Magnetic moments of Er2Ni2Sn (P4/mbm)

The starting structure is Materials Project mp-1080713.

Method
VASP relaxed the atoms and the lattice in PBE, with PBE PAW potentials (Ni_pv, Sn_d, Er_3), a 520 eV cutoff, Gaussian smearing of 0.1 eV and 4×4×8 k-points along the computed cell's own vectors. The spins are collinear and spin–orbit coupling is left out, so no moment has an orbital part. An atom's moment is the part within a sphere round it, so the atoms' moments needn't add up to the cell's.

Computing times, on virtual CPUs of a shared server
Method | k-points | Work | Runs | Total CPU time
PBE (VASP) | 4×4×8 | 1 cell of 10 atoms, relaxed | 7 | 9.1 h
A total includes any relaxation, mostly from another method's geometry, and further runs for band edges, spin states, other properties or references, whose cells and meshes can differ.

The 4f electrons of Er are frozen in the core, as in Er³⁺, so no computed moment includes theirs. By Hund's rules the free ion has 9 μB, from spin and orbit together, and a crystal's field can lower that. The PBE formation energy is against the pure elements, each relaxed by the same method, and has no fitted corrections. In a test on known compounds, such values lay typically 0.05 eV per atom from measured enthalpies, and over 0.18 in one case of ten. It doesn't show whether the crystal is stable against other compounds.

Results
Property | Method and value
Net spin moment of the 10-atom cell, without the 4f electrons of Er | PBE gives 0.00 μB
Formation energy | PBE gives −0.614 eV/atom
Volume | PBE gives 19.33 Å³ per atom

In PBE the state given has no atom with a moment of 0.1 μB or more, and no gap or one of under 0.1 eV. Its spins started with sizes of 1.5 μB on Ni. The crystal was first relaxed from a start with parallel spins, and two other patterns of signs were then tried at that geometry. Both ended with much the same moments as the first. An order that wasn't tried may lie lower. The relaxation kept the symmetry of the atoms and their starting spins. Any distortions of under 0.02 Å were then averaged out.

Structure
The crystal is tetragonal (P4/mbm). Its 10-atom cell in JSON:
{"lattice_angstrom": [[7.3108, 0.0, 0.0], [0.0, 7.3108, 0.0], [0.0, 0.0, 3.6165]], "species": ["Ni", "Ni", "Ni", "Ni", "Sn", "Sn", "Er", "Er", "Er", "Er"], "fractional": [[0.8786, 0.3786, 0.0], [0.1214, 0.6214, 0.0], [0.3786, 0.1214, 0.0], [0.6214, 0.8786, 0.0], [0.5, 0.5, 0.0], [0.0, 0.0, 0.0], [0.6737, 0.1737, 0.5], [0.3263, 0.8263, 0.5], [0.1737, 0.3263, 0.5], [0.8263, 0.6737, 0.5]]}

Spin moments in μB, without the 4f electrons of Er, in the same order of atoms:
PBE: 0.00 0.00 0.00 0.00 0.00 0.00 0.00 0.00 0.00 0.00

Experiment
The measured lattice constant a is 7.272 Å (Heying et al., 2013), while PBE gives 7.311 Å. The measured lattice constant c is 3.643 Å (Heying et al., 2013), while PBE gives 3.617 Å.